Hexagonal MgZnAl from first principles

The starting structure is a calculated one from the Alexandria database (agm001043192).

r2SCAN: meta-GGA DFT (our DFT code), gave the structure
HSE06: hybrid DFT (our DFT code), relaxed for itself
PBEsol: plane-wave DFT (our DFT code), relaxed for itself

Computing times, on virtual CPUs of a shared AMD EPYC server
Method | k-points | One run
r2SCAN (our DFT code) | 5×5×8 | 36 s on 1 CPU
PBEsol (our DFT code) | 5×5×8 | 30 s on 1 CPU
revTPSS (VASP) | 5×5×8 | not given
r2SCAN-L (VASP) | 5×5×8 | not given
HSE06 (our DFT code) | 5×5×8 | 2.2 min on 4 CPUs
One run is the wall time to compute the 9-atom cell from scratch, at fixed geometry with those k-points, plus any analysis of its bands, orbitals and charges, which differs between methods.

The resistivity is only the part that phonons cause in a perfect, ordered crystal, by the Boltzmann equation with harmonic phonons and no thermal expansion. In tests, half of 74 compounds measured 1.1 to 2 times r2SCAN's value, or 1.2 to 2.1 times PBEsol's, in part from their defects. A quarter measured more, carbides often several times as much, and a few about a third less than was computed. The mean over directions is the inverse of the mean conductivity, and is near a polycrystal's value. HSE06 tends to make a metal's bands too wide and its moments too large, so a GGA is often nearer to measurement.

data_MgZnAl
_symmetry_space_group_name_H-M 'P-62m'
_symmetry_Int_Tables_number 189
_cell_length_a 6.771
_cell_length_b 6.771
_cell_length_c 3.971
_cell_angle_alpha 90
_cell_angle_beta 90
_cell_angle_gamma 120
loop_
_atom_site_label
_atom_site_fract_x
_atom_site_fract_y
_atom_site_fract_z
Mg1 0 0.5887 0
Al1 0 0.2455 0.5
Zn1 0 0 0
Zn2 0.3333 0.6667 0.5

Property | Method and value
Formation energy (eV/atom) | r2SCAN gives −0.068, HSE06 gives −0.043, PBEsol gives −0.064
Volume per atom (Å³) | r2SCAN gives 17.52, HSE06 gives 18.08, PBEsol gives 17.47
Resistivity from phonons at 300 K (mean over directions), in μΩ cm | r2SCAN gives 8.16, PBEsol gives 8.11
Bulk modulus (GPa) | HSE06 gives 61, PBEsol gives 66

It has no band gap in r2SCAN. It has none in HSE06 either.

At 0 K, r2SCAN finds no imaginary vibration in a supercell of 108 atoms.